Ta2NbP3 (P-3m1)

This crystal was built from Ta2NbC3 (P-3m1; itself made from TaC by substitution) by replacing C by P.

Method
We optimised the atoms and lattice with plane-wave r2SCAN in our DFT code, keeping the symmetry. For comparison we relaxed it with PBEsol (our DFT code) and the machine-learned potential PET-OMat-S.

Computing times, on virtual CPUs of a shared Intel Xeon (Granite Rapids) server
Method | k-points | One run
r2SCAN (our DFT code) | 13×13×5 | 64 s on 1 CPU
r2SCAN (VASP) | 13×13×5 | not given
PBEsol (our DFT code) | 13×13×5 | 32 s on 1 CPU
rSCAN (VASP) | 13×13×5 | not given
PET-OMat-S | n/a | under 1 s on 1 CPU
One run is the wall time to compute the 6-atom cell from scratch, at fixed geometry with those k-points, plus any analysis of its bands, orbitals and charges, which differs between methods.

A machine-learned potential finds that this structure, once disturbed, distorts and gains at least 250 meV per atom. The formation energy's elemental references include orthorhombic P. The density of states is a broadened average over interpolated bands, and can be 20% or more from the value at the Fermi level itself.

Structure
The crystal is trigonal (P-3m1). Its primitive cell in extended XYZ format, in Å:
6
Lattice="1.7874 -3.0959 0 1.7874 3.0959 0 0 0 8.7461" pbc="T T T"
P 0 0 0
P 1.787 1.032 2.882
P 1.787 -1.032 5.864
Nb 0 0 4.373
Ta 1.787 1.032 7.358
Ta 1.787 -1.032 1.388

Stability
At 0 K, PBEsol finds no imaginary vibration at the zone centre, though PET-OMat-S finds it unstable, with imaginary vibration in a supercell of 24 atoms (down to 153i cm⁻¹).

Properties
Property | Method and value
Formation energy (eV/atom) | r2SCAN gives −0.563, PBEsol gives −0.568, PET-OMat-S gives −0.472
Volume per atom (Å³) | r2SCAN gives 16.13, PBEsol gives 15.78, PET-OMat-S gives 16.28
Bulk modulus (GPa) | r2SCAN gives 184, PBEsol gives 193, PET-OMat-S gives 176
Density of states at E_F (states/eV per atom) | r2SCAN gives 0.59, PBEsol gives 0.66
Shear modulus (GPa) | r2SCAN gives 92, PBEsol gives 85, PET-OMat-S gives 72
Debye temperature from elasticity (K) | r2SCAN gives 412, PBEsol gives 394, PET-OMat-S gives 367

It has no band gap in r2SCAN, and the states at the Fermi level are mainly Ta d and Nb d.